V9TlGe2 (Pmmm)

The starting structure is that of V9GaGe2 (Pmmm), with Ga replaced by Tl.

Method
VASP relaxed the atoms and the lattice in PBE, with PBE PAW potentials (V_pv, Ge_d, Tl_d), a 520 eV cutoff, Gaussian smearing of 0.1 eV and 6×6×2 k-points along the computed cell's own vectors. The spins are collinear and spin–orbit coupling is left out, so no moment has an orbital part. An atom's moment is the part within a sphere round it, so the atoms' moments needn't add up to the cell's.

Computing times, on virtual CPUs of a shared Intel Xeon server
Method | k-points | Work | Runs | Total CPU time
PBE (VASP) | 6×6×2 | 1 cell of 24 atoms, relaxed | 3 | 6.7 h
A total includes any relaxation, mostly from another method's geometry, and further runs for band edges, spin states, other properties or references, whose cells and meshes can differ.

The PBE formation energy is against the pure elements, each relaxed by the same method, and has no fitted corrections. In a test on known compounds, such values lay typically 0.05 eV per atom from measured enthalpies, and over 0.18 in one case of ten. It doesn't show whether the crystal is stable against other compounds.

Structure
The crystal is orthorhombic, Pmmm (No. 47), with a = 4.828 Å, b = 4.861 Å, c = 14.562 Å. These and the sites are of the conventional cell, and the computed one has 24 atoms.

Element | Site | Position | Spin moment in PBE (μB)
V | 2r | 0, 1/2, 0.0799 | 0.00
V | 2r | 0, 1/2, 0.2590 | 0.00
V | 2r | 0, 1/2, 0.4160 | 0.00
V | 4v | 1/2, 0.2435, 0.3426 | 0.00
V | 2o | 1/2, 0.2391, 0 | 0.00
V | 4w | 0.2323, 0, 0.1679 | 0.00
V | 2j | 0.2581, 0, 1/2 | 0.00
Ge | 1h | 1/2, 1/2, 1/2 | 0.00
Ge | 2q | 0, 0, 0.3355 | 0.00
Ge | 1a | 0, 0, 0 | 0.00
Tl | 2t | 1/2, 1/2, 0.1704 | 0.00

Results
Property | Method and value
Net spin moment of the 24-atom cell | PBE gives 0.03 μB
Formation energy | PBE gives −0.095 eV/atom
Volume | PBE gives 14.24 Å³ per atom

In PBE the state given has no atom with a moment of 0.1 μB or more, and no gap or one of under 0.1 eV. Its spins started with sizes of 2.5 μB on V. The crystal was relaxed from a start with parallel spins. No antiparallel start was tried, and one might keep its moments. The relaxation kept the symmetry of the atoms and their starting spins. Any distortions of under 0.02 Å were then averaged out.